Relaxed structures: SnSi2

Shear strain was applied to SnSi2 between [010] and [001]. The strain is the decrease of the right angle between them, in hundredths of a radian. Only the atoms relaxed in the strained cells.

SnSi2 (Imm2), relaxed in rev-vdW-DF2 (CP2K):
{"group": "Imm2", "cell": {"a": 4.143, "b": 12.434, "c": 5.88}, "sites": [["Si", "2a", 0, 0, 0.499], ["Si", "2b", 0, 0.5, 0.2172], ["Si", "4d", 0, 0.1552, 0.267], ["Sn", "4d", 0, 0.3358, 0.5]]}

SnSi2 (Imm2), +1.12% shear strain between [010] and [001], relaxed in PBE (ABINIT):
{"group": "Cm", "cell": {"a": 13.678, "b": 4.138, "c": 5.874, "beta": 114.79}, "sites": [["Si", "2a", 0.0003, 0, 0.5012], ["Si", "2a", 0.1552, 0, 0.8885], ["Si", "2a", 0.3439, 0.5, 0.5774], ["Si", "2a", 0.4997, 0, 0.2818], ["Sn", "2a", 0.1646, 0.5, 0.1645], ["Sn", "2a", 0.3362, 0, 0.8366]]}

SnSi2 (Imm2), +1.12% shear strain between [010] and [001], relaxed in r2SCAN (VASP):
{"group": "Cm", "cell": {"a": 13.592, "b": 4.11, "c": 5.838, "beta": 114.79}, "sites": [["Si", "2a", 0.0003, 0, 0.5012], ["Si", "2a", 0.1552, 0, 0.8885], ["Si", "2a", 0.3439, 0.5, 0.5774], ["Si", "2a", 0.4997, 0, 0.2817], ["Sn", "2a", 0.1647, 0.5, 0.1646], ["Sn", "2a", 0.3361, 0, 0.8367]]}

SnSi2 (Imm2), +1.12% shear strain between [010] and [001], relaxed in rev-vdW-DF2 (CP2K):
{"group": "Cm", "cell": {"a": 13.695, "b": 4.143, "c": 5.88, "beta": 114.78}, "sites": [["Si", "2a", 0.0003, 0, 0.5013], ["Si", "2a", 0.1549, 0, 0.8878], ["Si", "2a", 0.3444, 0.5, 0.5775], ["Si", "2a", 0.4998, 0, 0.2826], ["Sn", "2a", 0.1646, 0.5, 0.1643], ["Sn", "2a", 0.3362, 0, 0.8365]]}

SnSi2 (Imm2), +2.25% shear strain between [010] and [001], relaxed in PBE (ABINIT):
{"group": "Cm", "cell": {"a": 13.618, "b": 4.138, "c": 5.874, "beta": 114.26}, "sites": [["Si", "2a", 0.0005, 0, 0.5014], ["Si", "2a", 0.1548, 0, 0.888], ["Si", "2a", 0.3435, 0.5, 0.5771], ["Si", "2a", 0.4995, 0, 0.2816], ["Sn", "2a", 0.165, 0.5, 0.1645], ["Sn", "2a", 0.3366, 0, 0.8373]]}

SnSi2 (Imm2), +2.25% shear strain between [010] and [001], relaxed in r2SCAN (VASP):
{"group": "Cm", "cell": {"a": 13.533, "b": 4.11, "c": 5.838, "beta": 114.26}, "sites": [["Si", "2a", 0.0005, 0, 0.5014], ["Si", "2a", 0.1548, 0, 0.888], ["Si", "2a", 0.3435, 0.5, 0.5771], ["Si", "2a", 0.4995, 0, 0.2814], ["Sn", "2a", 0.1651, 0.5, 0.1647], ["Sn", "2a", 0.3366, 0, 0.8374]]}

SnSi2 (Imm2), +2.25% shear strain between [010] and [001], relaxed in rev-vdW-DF2 (CP2K):
{"group": "Cm", "cell": {"a": 13.635, "b": 4.143, "c": 5.88, "beta": 114.25}, "sites": [["Si", "2a", 0.0005, 0, 0.5015], ["Si", "2a", 0.1545, 0, 0.8873], ["Si", "2a", 0.344, 0.5, 0.5773], ["Si", "2a", 0.4995, 0, 0.2824], ["Sn", "2a", 0.1649, 0.5, 0.1643], ["Sn", "2a", 0.3366, 0, 0.8371]]}

SnSi2 (Imm2), +3.38% shear strain between [010] and [001], relaxed in PBE (ABINIT):
{"group": "Cm", "cell": {"a": 13.559, "b": 4.138, "c": 5.874, "beta": 113.72}, "sites": [["Si", "2a", 0.0008, 0, 0.5017], ["Si", "2a", 0.1544, 0, 0.8875], ["Si", "2a", 0.3431, 0.5, 0.5769], ["Si", "2a", 0.4992, 0, 0.2814], ["Sn", "2a", 0.1654, 0.5, 0.1645], ["Sn", "2a", 0.337, 0, 0.838]]}

SnSi2 (Imm2), +3.38% shear strain between [010] and [001], relaxed in r2SCAN (VASP):
{"group": "Cm", "cell": {"a": 13.473, "b": 4.11, "c": 5.839, "beta": 113.73}, "sites": [["Si", "2a", 0.0008, 0, 0.5016], ["Si", "2a", 0.1544, 0, 0.8875], ["Si", "2a", 0.3431, 0.5, 0.5769], ["Si", "2a", 0.4992, 0, 0.2813], ["Sn", "2a", 0.1655, 0.5, 0.1647], ["Sn", "2a", 0.337, 0, 0.8381]]}

SnSi2 (Imm2), +3.38% shear strain between [010] and [001], relaxed in rev-vdW-DF2 (CP2K):
{"group": "Cm", "cell": {"a": 13.575, "b": 4.143, "c": 5.881, "beta": 113.72}, "sites": [["Si", "2a", 0.0008, 0, 0.5017], ["Si", "2a", 0.1541, 0, 0.8869], ["Si", "2a", 0.3436, 0.5, 0.5771], ["Si", "2a", 0.4993, 0, 0.2823], ["Sn", "2a", 0.1653, 0.5, 0.1643], ["Sn", "2a", 0.3369, 0, 0.8377]]}
